Relaxed structures: Ba5ZnIn2

The outermost plane of Ba on both faces of a (010) film of Ba5ZnIn2 was replaced by Ca, Sr or La. The film has 8 atoms in its cell. They relaxed, at the in-plane lattice that an earlier step gave it.

A (010) film of Ba5ZnIn2, about 7 Å thick (on the ordered crystal's own axes), relaxed in PBEsol (our DFT code):
8
Lattice="5.8953 0 0 0 7.4518 0 0 0 19.0951" pbc="T T F"
Ba 0 5.96 6.407
Ba 2.948 1.21 7.936
In 2.948 4.943 7.923
Zn 0 0 9.548
Ba 0 3.726 9.548
In 2.948 2.509 11.172
Ba 2.948 6.242 11.16
Ba 0 1.492 12.688

A (010) film of Ba5ZnIn2, about 7 Å thick (on the ordered crystal's own axes), relaxed in r2SCAN (our DFT code):
8
Lattice="5.8953 0 0 0 7.4518 0 0 0 19.0951" pbc="T T F"
Ba 0 5.938 6.278
In 2.948 4.967 7.848
Ba 2.948 1.235 7.907
Zn 0 0 9.548
Ba 0 3.726 9.548
In 2.948 2.485 11.247
Ba 2.948 6.217 11.188
Ba 0 1.514 12.817

A (010) film of Ba5ZnIn2, about 7 Å thick (on the ordered crystal's own axes), relaxed in optB88-vdW (CP2K):
8
Lattice="5.8953 0 0 0 7.4518 0 0 0 19.0951" pbc="T T F"
Ba 0 5.98 6.208
In 2.948 4.975 7.834
Ba 2.948 1.234 7.878
Zn 0 0 9.548
Ba 0 3.726 9.548
Ba 2.948 6.218 11.217
In 2.948 2.477 11.261
Ba 0 1.472 12.887

A (010) film of Ba5ZnIn2, about 7 Å thick (on the ordered crystal's own axes), with Ca for the outermost Ba, relaxed in PBEsol (our DFT code):
8
Lattice="5.8953 0 0 0 7.4518 0 0 0 19.2838" pbc="T T F"
Ca 0 6.019 6.882
Ba 2.948 1.193 7.959
In 2.948 5.005 8.005
Zn 0 0 9.642
Ba 0 3.726 9.642
In 2.948 2.446 11.279
Ba 2.948 6.258 11.325
Ca 0 1.432 12.402

A (010) film of Ba5ZnIn2, about 7 Å thick (on the ordered crystal's own axes), with Ca for the outermost Ba, relaxed in r2SCAN (our DFT code):
8
Lattice="5.8953 0 0 0 7.4518 0 0 0 19.2838" pbc="T T F"
Ca 0 6.017 6.813
Ba 2.948 1.239 7.929
In 2.948 5.031 7.916
Zn 0 0 9.642
Ba 0 3.726 9.642
In 2.948 2.421 11.367
Ba 2.948 6.212 11.355
Ca 0 1.435 12.471

A (010) film of Ba5ZnIn2, about 7 Å thick (on the ordered crystal's own axes), with Sr for the outermost Ba, relaxed in PBEsol (our DFT code):
8
Lattice="5.8953 0 0 0 7.4518 0 0 0 19.2838" pbc="T T F"
Sr 0 5.984 6.635
Ba 2.948 1.198 7.982
In 2.948 4.981 8.023
Zn 0 0 9.642
Ba 0 3.726 9.642
In 2.948 2.471 11.261
Ba 2.948 6.254 11.302
Sr 0 1.468 12.648

A (010) film of Ba5ZnIn2, about 7 Å thick (on the ordered crystal's own axes), with Sr for the outermost Ba, relaxed in r2SCAN (our DFT code):
8
Lattice="5.8953 0 0 0 7.4518 0 0 0 19.2838" pbc="T T F"
Sr 0 5.963 6.545
In 2.948 5.006 7.945
Ba 2.948 1.235 7.951
Zn 0 0 9.642
Ba 0 3.726 9.642
In 2.948 2.446 11.339
Ba 2.948 6.217 11.332
Sr 0 1.489 12.739

A (010) film of Ba5ZnIn2, about 7 Å thick (on the ordered crystal's own axes), with Sr for the outermost Ba, relaxed in optB88-vdW (CP2K):
8
Lattice="5.8953 0 0 0 7.4518 0 0 0 19.2838" pbc="T T F"
Sr 0 5.991 6.491
Ba 2.948 1.219 7.931
In 2.948 4.996 7.933
Zn 0 0 9.642
Ba 0 3.726 9.642
In 2.948 2.456 11.351
Ba 2.948 6.233 11.353
Sr 0 1.46 12.792

A (010) film of Ba5ZnIn2, about 7 Å thick (on the ordered crystal's own axes), with La for the outermost Ba, relaxed in PBEsol (our DFT code):
8
Lattice="5.8953 0 0 0 7.4518 0 0 0 19.2838" pbc="T T F"
La 0 5.977 6.965
In 2.948 5.118 7.915
Ba 2.948 1.303 8
Zn 0 0 9.642
Ba 0 3.726 9.642
Ba 2.948 6.149 11.284
In 2.948 2.334 11.369
La 0 1.474 12.319

A (010) film of Ba5ZnIn2, about 7 Å thick (on the ordered crystal's own axes), with La for the outermost Ba, relaxed in r2SCAN (our DFT code):
8
Lattice="5.8953 0 0 0 7.4518 0 0 0 19.2838" pbc="T T F"
La 0 6.02 6.856
In 2.948 5.167 7.817
Ba 2.948 1.367 7.98
Zn 0 0 9.642
Ba 0 3.726 9.642
Ba 2.948 6.085 11.304
In 2.948 2.285 11.466
La 0 1.432 12.428
